Relaxed structures: Si13C

In Si13C, every Si atom was replaced by Ge or Sn. Each began in the structure of Si13C, and the atoms and the lattice relaxed within its symmetry.

Ge13C (Imm2), relaxed in PBEsol (VASP):
{"group": "Imm2", "cell": {"a": 3.899, "b": 27.4, "c": 5.498}, "sites": [["C", "2b", 0, 0.5, 0.2668], ["Ge", "2a", 0, 0, 0.5726], ["Ge", "4d", 0, 0.0642, 0.2555], ["Ge", "4d", 0, 0.1403, 0.4848], ["Ge", "4d", 0, 0.2149, 0.2451], ["Ge", "4d", 0, 0.2895, 0.4866], ["Ge", "4d", 0, 0.3647, 0.2472], ["Ge", "4d", 0, 0.4414, 0.486]]}

Sn13C (Imm2), relaxed in PBEsol (VASP):
{"group": "Imm2", "cell": {"a": 4.444, "b": 31.464, "c": 6.299}, "sites": [["C", "2b", 0, 0.5, 0.7333], ["Sn", "2a", 0, 0, 0.3978], ["Sn", "4d", 0, 0.0611, 0.7385], ["Sn", "4d", 0, 0.1394, 0.5243], ["Sn", "4d", 0, 0.2155, 0.7555], ["Sn", "4d", 0, 0.2913, 0.5197], ["Sn", "4d", 0, 0.3674, 0.7542], ["Sn", "4d", 0, 0.4445, 0.5172]]}

Ge13C (Imm2), held on the lattice of Si13C, relaxed in r2SCAN (VASP):
{"group": "Imm2", "cell": {"a": 3.734, "b": 26.292, "c": 5.274}, "sites": [["C", "2b", 0, 0.5, 0.7393], ["Ge", "2a", 0, 0, 0.428], ["Ge", "4d", 0, 0.0645, 0.7433], ["Ge", "4d", 0, 0.1409, 0.5157], ["Ge", "4d", 0, 0.2156, 0.7538], ["Ge", "4d", 0, 0.2901, 0.5136], ["Ge", "4d", 0, 0.3651, 0.7519], ["Ge", "4d", 0, 0.441, 0.513]]}

Ge13C (Imm2), held on the lattice of Si13C, relaxed in PBEsol (VASP):
{"group": "Imm2", "cell": {"a": 3.723, "b": 26.286, "c": 5.261}, "sites": [["C", "2b", 0, 0.5, 0.2595], ["Ge", "2a", 0, 0, 0.5775], ["Ge", "4d", 0, 0.0639, 0.2581], ["Ge", "4d", 0, 0.1409, 0.4819], ["Ge", "4d", 0, 0.2161, 0.2463], ["Ge", "4d", 0, 0.2908, 0.485], ["Ge", "4d", 0, 0.3659, 0.2479], ["Ge", "4d", 0, 0.4416, 0.4873]]}
